Relaxed structures: CaZr2TeO8

The amount of P in CaZr2TeO8 was varied, by putting it in place of one O atom (next to 1 Ca, 1 O and 2 Zr) in cells of 24 and 12 atoms. In each cell the atoms and the lattice relaxed.

P substituting for O (next to 1 Ca, 1 O and 2 Zr) in CaZr2TeO8 (Cmmm), 6.25% P, spin-polarized, relaxed in r2SCAN:
24
Lattice="6.6952 0.191 0 -0.2016 -6.8598 0 3.2468 -3.3344 -6.806" pbc="T T T"
Zr 3.006 -6.594 -5.242
Zr 6.609 -3.137 -4.95
O 7.651 -6.942 -4.846
O 4.537 -3.278 -4.753
O 8.662 -2.878 -4.812
O 5.059 -6.759 -4.747
O 3.022 -5.28 -3.55
O 6.592 -4.672 -3.544
Te 6.442 -6.619 -3.428
Te 3.195 -3.284 -3.384
O 3.144 -8.197 -3.268
O 6.471 -1.755 -3.262
O 1.089 -6.804 -2.059
O 1.812 -3.425 -2.065
O 5.213 -6.403 -2
O 4.404 -3.608 -1.966
Zr 3.16 -6.663 -1.862
Zr 6.454 -3.068 -1.57
Ca 0.012 -6.761 -0.003
O 2.764 -5.849 -0.003
O 6.391 -4.362 -0.003
Ca 2.781 -3.557 -0.003
O 0.649 -2.212 -0.003
P 4.512 -1.488 -0.003

P substituting for O (next to 1 Ca, 1 O and 2 Zr) in CaZr2TeO8 (Cmmm), 6.25% P, spin-polarized, relaxed in PBEsol:
24
Lattice="6.6934 0.2208 0 -0.2324 -6.8478 0 3.2305 -3.3135 -6.7715" pbc="T T T"
Zr 2.968 -6.562 -5.219
Zr 6.592 -3.105 -4.924
O 7.613 -6.897 -4.847
O 8.642 -2.832 -4.81
O 5.019 -6.706 -4.736
O 4.526 -3.266 -4.744
O 2.989 -5.272 -3.517
O 6.577 -4.617 -3.513
Te 6.408 -6.575 -3.411
Te 3.178 -3.262 -3.367
O 3.115 -8.151 -3.265
O 6.452 -1.738 -3.26
O 1.063 -6.8 -2.034
O 5.18 -6.366 -1.967
O 1.788 -3.393 -2.042
Zr 3.129 -6.64 -1.853
O 4.383 -3.584 -1.93
Zr 6.431 -3.027 -1.558
Ca -0.026 -6.748 -0.003
O 2.741 -5.833 -0.003
O 6.379 -4.326 -0.003
Ca 2.766 -3.535 -0.003
O 0.627 -2.198 -0.003
P 4.537 -1.484 -0.003

P substituting for O (next to 1 Ca, 1 O and 2 Zr) in CaZr2TeO8 (Cmmm), 12.5% P, spin-polarized, relaxed in r2SCAN:
12
Lattice="3.351 -4.0462 0 3.351 4.0462 0 0 0 6.6602" pbc="T T T"
P 3.351 -1.775 0
O 3.351 1.294 0
Ca 3.351 3.553 0
Zr 3.351 0.206 1.719
O 1.258 0.055 1.982
O 5.443 0.055 1.982
Te 3.351 -3.478 3.33
O 3.351 -1.598 3.33
O 3.351 1.37 3.33
O 1.258 0.055 4.679
O 5.443 0.055 4.679
Zr 3.351 0.206 4.941

P substituting for O (next to 1 Ca, 1 O and 2 Zr) in CaZr2TeO8 (Cmmm), 12.5% P, spin-polarized, relaxed in PBEsol:
12
Lattice="3.3497 -4.0339 0 3.3497 4.0339 0 0 0 6.6103" pbc="T T T"
P 3.35 -1.777 0
O 3.35 1.279 0
Ca 3.35 3.516 0
Zr 3.35 0.196 1.707
O 1.262 0.057 1.937
O 5.438 0.057 1.937
Te 3.35 -3.454 3.305
O 3.35 -1.548 3.305
O 3.35 1.365 3.305
O 1.262 0.057 4.673
O 5.438 0.057 4.673
Zr 3.35 0.196 4.903
